Relaxed structures: Sn4Se3S5

In Sn4Se3S5, a fraction x of the Sn atoms was replaced by Hf. Every composition used one cell of 12 atoms with 4 of these sites, and the atoms and the lattice relaxed.

Hf2Sn2Se3S5 (Cm), relaxed in PBE+D3(BJ) (GPAW):
{"group": "Cm", "cell": {"a": 13.012, "b": 7.353, "c": 5.888, "beta": 92.59}, "sites": [["Hf", "2a", 0.0034, 0, 0.9877], ["Hf", "2a", 0.4989, 0, 0.999], ["S", "2a", 0.1637, 0, 0.7519], ["S", "4b", 0.082, 0.25, 0.2426], ["S", "4b", 0.4161, 0.2491, 0.7528], ["Se", "2a", 0.162, 0.5, 0.7236], ["Se", "2a", 0.3368, 0, 0.2742], ["Se", "2a", 0.3411, 0.5, 0.2695], ["Sn", "4b", 0.249, 0.2507, 0.0016]]}
